Computed properties of Ti2VSi3 (Amm2)

The starting structure is that of TiSi2 (Cmcm), with 1/4 of the Si replaced by V in one ordered arrangement.

We optimised the atoms and lattice with plane-wave PBEsol in GPAW, keeping the symmetry. We then ran r2SCAN (VASP) on the result. For comparison we relaxed it with the machine-learned potential PET-OMat-S.

Computing times, on virtual CPUs of a shared Intel Xeon server
Method | k-points | One run
PBEsol (GPAW) | 10×10×10 | 2.3 min on 6 CPUs
r2SCAN (VASP) | 10×10×10 | not given
PET-OMat-S | n/a | under 1 s on 1 CPU
One run is the wall time to compute the 6-atom cell from scratch, at fixed geometry with those k-points, plus any analysis of its bands, orbitals and charges, which differs between methods.

The density of states is a broadened average over interpolated bands, and can be 20% or more from the value at the Fermi level itself.

Property | PBEsol | PET-OMat-S | r2SCAN
Formation energy (eV/atom) | −0.564 | −0.494 | n/a
Volume per atom (Å³) | 13.71 | 14.07 | n/a
Bulk modulus (GPa) | n/a | 145 | n/a
Density of states at E_F (states/eV per atom) | 0.66 | n/a | 0.56

It has no band gap in PBEsol, and the states at the Fermi level are mainly V d and Ti d.

At 0 K, PET-OMat-S finds it unstable, with imaginary vibration in a supercell of 48 atoms (down to 59i cm⁻¹).

data_Ti2VSi3
_symmetry_space_group_name_H-M 'Amm2'
_symmetry_Int_Tables_number 38
_cell_length_a 3.544
_cell_length_b 3.743
_cell_length_c 12.396
_cell_angle_alpha 90
_cell_angle_beta 90
_cell_angle_gamma 90
loop_
_atom_site_label
_atom_site_fract_x
_atom_site_fract_y
_atom_site_fract_z
Si1 0.5 0 0.5863
Si2 0 0 0.4224
Si3 0 0 0.7413
Ti1 0.5 0 0.9085
Ti2 0 0 0.0847
V1 0.5 0 0.2569